Relaxed structures: Ba2Sr2Zn

A uniaxial stress strained Ba2Sr2Zn along [100]. Positive strain is tensile. Indices refer to the conventional cell of the ordered crystal (I4/mmm). The atoms and the rest of the lattice relaxed, so that the only stress is the imposed one.

Ba2Sr2Zn (I4/mmm), relaxed in PBEsol (Quantum ESPRESSO):
{"group": "I4/mmm", "cell": {"a": 4.099, "c": 26.644}, "sites": [["Ba", "4e", 0, 0, 0.4301], ["Sr", "4e", 0, 0, 0.1926], ["Zn", "2a", 0, 0, 0]]}

Ba2Sr2Zn (I4/mmm), relaxed in AM05 (SIESTA):
{"group": "I4/mmm", "cell": {"a": 3.948, "c": 26.025}, "sites": [["Ba", "4e", 0, 0, 0.4314], ["Sr", "4e", 0, 0, 0.1907], ["Zn", "2a", 0, 0, 0]]}

Ba2Sr2Zn (I4/mmm), +0.75% uniaxial strain along [100], relaxed in r2SCAN (VASP):
{"group": "Immm", "cell": {"a": 4.188, "b": 4.218, "c": 27.704}, "sites": [["Ba", "4i", 0, 0, 0.4314], ["Sr", "4i", 0, 0, 0.1928], ["Zn", "2a", 0, 0, 0]]}

Ba2Sr2Zn (I4/mmm), +0.75% uniaxial strain along [100], relaxed in PBEsol (Quantum ESPRESSO):
{"group": "Immm", "cell": {"a": 4.099, "b": 4.13, "c": 26.545}, "sites": [["Ba", "4i", 0, 0, 0.43], ["Sr", "4i", 0, 0, 0.1926], ["Zn", "2a", 0, 0, 0]]}

Ba2Sr2Zn (I4/mmm), +0.75% uniaxial strain along [100], relaxed in AM05 (SIESTA):
{"group": "Immm", "cell": {"a": 3.957, "b": 3.978, "c": 25.789}, "sites": [["Ba", "4i", 0, 0, 0.4312], ["Sr", "4i", 0, 0, 0.1907], ["Zn", "2a", 0, 0, 0]]}

Ba2Sr2Zn (I4/mmm), +1.5% uniaxial strain along [100], relaxed in r2SCAN (VASP):
{"group": "Immm", "cell": {"a": 4.188, "b": 4.25, "c": 27.586}, "sites": [["Ba", "4i", 0, 0, 0.4313], ["Sr", "4i", 0, 0, 0.1929], ["Zn", "2a", 0, 0, 0]]}

Ba2Sr2Zn (I4/mmm), +1.5% uniaxial strain along [100], relaxed in PBEsol (Quantum ESPRESSO):
{"group": "Immm", "cell": {"a": 4.098, "b": 4.161, "c": 26.455}, "sites": [["Ba", "4i", 0, 0, 0.4299], ["Sr", "4i", 0, 0, 0.1926], ["Zn", "2a", 0, 0, 0]]}

Ba2Sr2Zn (I4/mmm), +1.5% uniaxial strain along [100], relaxed in AM05 (SIESTA):
{"group": "Immm", "cell": {"a": 3.965, "b": 4.007, "c": 25.557}, "sites": [["Ba", "4i", 0, 0, 0.4311], ["Sr", "4i", 0, 0, 0.1907], ["Zn", "2a", 0, 0, 0]]}

Ba2Sr2Zn (I4/mmm), +2.25% uniaxial strain along [100], relaxed in r2SCAN (VASP):
{"group": "Immm", "cell": {"a": 4.188, "b": 4.281, "c": 27.471}, "sites": [["Ba", "4i", 0, 0, 0.4311], ["Sr", "4i", 0, 0, 0.1929], ["Zn", "2a", 0, 0, 0]]}

Ba2Sr2Zn (I4/mmm), +2.25% uniaxial strain along [100], relaxed in PBEsol (Quantum ESPRESSO):
{"group": "Immm", "cell": {"a": 4.097, "b": 4.191, "c": 26.365}, "sites": [["Ba", "4i", 0, 0, 0.4298], ["Sr", "4i", 0, 0, 0.1927], ["Zn", "2a", 0, 0, 0]]}

Ba2Sr2Zn (I4/mmm), +2.25% uniaxial strain along [100], relaxed in AM05 (SIESTA):
{"group": "Immm", "cell": {"a": 3.972, "b": 4.037, "c": 25.358}, "sites": [["Ba", "4i", 0, 0, 0.4308], ["Sr", "4i", 0, 0, 0.1907], ["Zn", "2a", 0, 0, 0]]}

Ba2Sr2Zn (I4/mmm), +2.25% uniaxial strain along [100], other dimensions held, relaxed in r2SCAN (VASP):
{"group": "Immm", "cell": {"a": 4.187, "b": 4.281, "c": 27.825}, "sites": [["Ba", "4i", 0, 0, 0.4315], ["Sr", "4i", 0, 0, 0.1928], ["Zn", "2a", 0, 0, 0]]}

Ba2Sr2Zn (I4/mmm), +2.25% uniaxial strain along [100], other dimensions held, relaxed in PBEsol (Quantum ESPRESSO):
{"group": "Immm", "cell": {"a": 4.099, "b": 4.191, "c": 26.642}, "sites": [["Ba", "4i", 0, 0, 0.4301], ["Sr", "4i", 0, 0, 0.1926], ["Zn", "2a", 0, 0, 0]]}

Ba2Sr2Zn (I4/mmm), +2.25% uniaxial strain along [100], other dimensions held, relaxed in AM05 (SIESTA):
{"group": "Immm", "cell": {"a": 3.948, "b": 4.037, "c": 26.013}, "sites": [["Ba", "4i", 0, 0, 0.4316], ["Sr", "4i", 0, 0, 0.1906], ["Zn", "2a", 0, 0, 0]]}
